Crystal record: BaPd2GaSb (P4/nmm)

The starting structure is a calculated one from the Open Quantum Materials Database.

PBEsol: plane-wave DFT (VASP), gave the structure
HSE06: hybrid DFT (VASP), at the PBEsol geometry
PET-OMAD-S: machine-learned potential, relaxed for itself
r2SCAN: meta-GGA DFT (VASP), relaxed for itself

Computing times, on virtual CPUs of a shared AMD EPYC server
Method | k-points | One run
PBEsol (VASP) | 7×7×3 | 4.6 min on 1 CPU
v2-sregTM (VASP) | 7×7×3 | 6 min on 1 CPU
r2SCAN (VASP) | 7×7×3 | 2.8 min on 4 CPUs
HSE06 (VASP) | 8×8×4 | 78 min on 16 CPUs
PET-OMAD-S | n/a | under 1 s on 1 CPU
One run is the wall time to compute the 10-atom cell from scratch, at fixed geometry with those k-points, plus any analysis of its bands, orbitals and charges, which differs between methods. HSE06 (VASP) takes its exact exchange from every second k-point along each axis.

PBEsol: This metal's phonons change too much with the k-mesh or smearing to give. HSE06 tends to make a metal's bands too wide and its moments too large, so a GGA is often nearer to measurement. The density of states is a broadened average over interpolated bands, and can be 20% or more from the value at the Fermi level itself.

Tetragonal, P4/nmm (No. 129, origin choice 1), with a = 4.627 Å, c = 10.343 Å
Ga 2b (0, 0, 1/2)
Pd 2a (0, 0, 0), 2c (0, 1/2, 0.3946)
Sb 2c (0, 1/2, 0.1331)
Ba 2c (1/2, 0, 0.2523)

At 0 K, PBEsol finds a vibration that is very soft or unstable.

Property | Method and value
Formation energy (eV/atom) | PBEsol gives −0.760, PET-OMAD-S gives −0.745, r2SCAN gives −0.801
Volume per atom (Å³) | PBEsol gives 22.14, PET-OMAD-S gives 22.25, r2SCAN gives 22.92
Bulk modulus (GPa) | PET-OMAD-S gives 78
Density of states at E_F (states/eV per atom) | PBEsol gives 0.63, HSE06 gives 0.46, r2SCAN gives 0.61

It has no band gap in PBEsol. It has none in HSE06 either.